Relaxed structures: In2GaAlS6

In In2GaAlS6, a fraction x of the In atoms was replaced by Sc. Every composition used one cell of 10 atoms with 2 of these sites, and the atoms and the lattice relaxed.

In2GaAlS6 (R3), relaxed in PBE (Quantum ESPRESSO):
{"group": "R3", "cell": {"a": 6.415, "c": 17.192}, "sites": [["Al", "3a", 0, 0, 0.8493], ["Ga", "3a", 0, 0, 0.6424], ["In", "3a", 0, 0, 0.147], ["In", "3a", 0, 0, 0.3556], ["S", "9b", 0.0004, 0.7185, 0.7514], ["S", "9b", 0.017, 0.342, 0.9172]]}
